Li5Cr4CoO10 (R-3m)

The starting structure is that of Li5FeNi4O10 (R-3m), with Ni replaced by Cr, and Fe replaced by Co.

VASP relaxed the atoms and the lattice in PBE+U, with PBE PAW potentials (Li_sv, O, Cr_pv, Co), a 520 eV cutoff, Gaussian smearing of 0.05 eV, U = 3.7 eV on Cr d, U = 3.32 eV on Co d and 9×9×9 k-points along the computed cell's own vectors. r2SCAN was run once at that geometry, with no U, from the same starting spins. Its potential for Cr has the 3p shell in the core. The spins are collinear and spin–orbit coupling is left out, so no moment has an orbital part. An atom's moment is the part within a sphere round it, so the atoms' moments needn't add up to the cell's. In a test, such moments on V to Ni lay typically 0.2 to 0.4 μB from measured ordered moments. In a test, a search of spin orders like the one below ended with antiparallel spins for three in four known antiferromagnets, and with parallel ones for seven in eight ferromagnets.

Computing times, on virtual CPUs of a shared Intel Xeon server
Method | k-points | Work | Runs | Total CPU time
PBE+U (VASP) | 9×9×9 | 1 cell of 20 atoms, relaxed | 12 | 62 h
r2SCAN (VASP) | 9×9×9 | 1 cell of 20 atoms, fixed geometry | 1 | 3.3 h
A total includes any relaxation, mostly from another method's geometry, and further runs for band edges, spin states, other properties or references, whose cells and meshes can differ.

The PBE+U formation energy is against the pure elements, each relaxed by the same method but with no U on Cr or Co. It includes the fitted corrections of Wang et al. (2021) that the Materials Project uses: −0.687 eV for each O, −1.999 eV for each Cr and −1.638 eV for each Co. In a test on known compounds, such values lay typically 0.05 eV per atom from measured enthalpies, and over 0.18 in one case of ten. It doesn't show whether the crystal is stable against other compounds.

The crystal is trigonal, R-3m (No. 166, hexagonal axes), with a = 2.942 Å, c = 72.099 Å. These and the sites are of the conventional cell, and the computed one has 20 atoms.

Element | Site | Position | Spin moment in PBE+U (μB) | Spin moment in r2SCAN (μB)
Li | 6c | 0, 0, 0.1986 | 0.00 | 0.00
Li | 6c | 0, 0, 0.4007 | 0.00 | 0.00
Li | 3a | 0, 0, 0 | 0.00 | 0.00
O | 6c | 0, 0, 0.3517 | −0.01 | 0.02
O | 6c | 0, 0, 0.4496 | −0.01 | 0.02
O | 6c | 0, 0, 0.1529 | 0.00 | 0.00
O | 6c | 0, 0, 0.2476 | −0.01 | 0.02
O | 6c | 0, 0, 0.0489 | −0.01 | 0.02
Cr | 6c | 0, 0, 0.1010 | 2.95 | 2.88
Cr | 6c | 0, 0, 0.2997 | 2.95 | 2.88
Co | 3b | 0, 0, 1/2 | 0.00 | 0.00

Property | Method and value
Net spin moment of the 20-atom cell | PBE+U gives 12.00 μB, r2SCAN gives 12.00 μB
Formation energy | PBE+U gives −2.272 eV/atom
Volume | PBE+U gives 9.01 Å³ per atom

In PBE+U the state given has parallel spins, and a gap at the computed k-points. Its spins started with sizes of 4 μB on Cr and 0.6 μB on Co. The crystal was first relaxed from a start with parallel spins, and two other patterns of signs were then tried at that geometry. The first state is the one given. The nearest other had antiparallel spins that cancel, and lay within 1 meV per atom of Cr of it, above or below. So small a difference leaves the true order open. The same was done from high starting moments on Co, which ended 22 meV per atom higher, with up to 3.1 μB on Co. The relaxation kept the symmetry of the atoms and their starting spins. Any distortions of under 0.02 Å were then averaged out.